Relaxed structures: CoCdO3

The crystal structure of CoCdO3 was changed from C2/c to R-3 or Pnma. The composition was held, and the atoms and the lattice relaxed within each structure's symmetry.

CoCdO3 (R-3), spin-polarized, relaxed in PBE (VASP):
{"group": "R-3", "cell": {"a": 5.1, "c": 15.045}, "sites": [["Cd", "6c", 0, 0, 0.368], ["Co", "6c", 0, 0, 0.1629], ["O", "18f", 0.0107, 0.6127, 0.4302]]}

CoCdO3 (Pnma), spin-polarized, relaxed in PBE (VASP):
{"group": "Pnma", "cell": {"a": 5.293, "b": 7.436, "c": 5.266}, "sites": [["Cd", "4c", 0.0433, 0.25, 0.5088], ["Co", "4a", 0, 0, 0], ["O", "4c", 0.0213, 0.75, 0.9081], ["O", "8d", 0.2065, 0.5482, 0.2958]]}
